Relaxed structures: RhAl3

In RhAl3, every Rh atom was replaced by Cu, Zr or Ag. Each began in the structure of RhAl3, and the atoms and the lattice relaxed within its symmetry.

RhAl3 (Pm-3m), relaxed in PBE (VASP):
{"group": "Pm-3m", "cell": {"a": 3.874}, "sites": [["Al", "3c", 0, 0.5, 0.5], ["Rh", "1a", 0, 0, 0]]}

RhAl3 (Pm-3m), relaxed in WC (Quantum ESPRESSO):
{"group": "Pm-3m", "cell": {"a": 3.846}, "sites": [["Al", "3c", 0, 0.5, 0.5], ["Rh", "1a", 0, 0, 0]]}

RhAl3 (Pm-3m), relaxed in r2SCAN (GPAW):
{"group": "Pm-3m", "cell": {"a": 3.853}, "sites": [["Al", "3c", 0, 0.5, 0.5], ["Rh", "1a", 0, 0, 0]]}

RhAl3 (Pm-3m), relaxed in optB88-vdW (SIESTA):
{"group": "Pm-3m", "cell": {"a": 3.9}, "sites": [["Al", "3c", 0, 0.5, 0.5], ["Rh", "1a", 0, 0, 0]]}

CuAl3 (Pm-3m), relaxed in WC (Quantum ESPRESSO):
{"group": "Pm-3m", "cell": {"a": 3.889}, "sites": [["Al", "3c", 0, 0.5, 0.5], ["Cu", "1a", 0, 0, 0]]}

ZrAl3 (Pm-3m), relaxed in WC (Quantum ESPRESSO):
{"group": "Pm-3m", "cell": {"a": 4.073}, "sites": [["Al", "3c", 0, 0.5, 0.5], ["Zr", "1a", 0, 0, 0]]}

AgAl3 (Pm-3m), unstable to distortion according to a learned potential, relaxed in WC (Quantum ESPRESSO):
{"group": "Pm-3m", "cell": {"a": 4.04}, "sites": [["Ag", "1a", 0, 0, 0], ["Al", "3c", 0, 0.5, 0.5]]}

AgAl3 (Pm-3m), unstable to distortion according to a learned potential, relaxed in r2SCAN (GPAW):
{"group": "Pm-3m", "cell": {"a": 4.042}, "sites": [["Ag", "1a", 0, 0, 0], ["Al", "3c", 0, 0.5, 0.5]]}

AgAl3 (Pm-3m), unstable to distortion according to a learned potential, relaxed in optB88-vdW (SIESTA):
{"group": "Pm-3m", "cell": {"a": 4.11}, "sites": [["Ag", "1a", 0, 0, 0], ["Al", "3c", 0, 0.5, 0.5]]}

ZrAl3 (Pm-3m), held on the lattice of RhAl3, relaxed in PBE (VASP):
{"group": "Pm-3m", "cell": {"a": 3.874}, "sites": [["Al", "3c", 0, 0.5, 0.5], ["Zr", "1a", 0, 0, 0]]}

ZrAl3 (Pm-3m), held on the lattice of RhAl3, relaxed in WC (Quantum ESPRESSO):
{"group": "Pm-3m", "cell": {"a": 3.846}, "sites": [["Al", "3c", 0, 0.5, 0.5], ["Zr", "1a", 0, 0, 0]]}
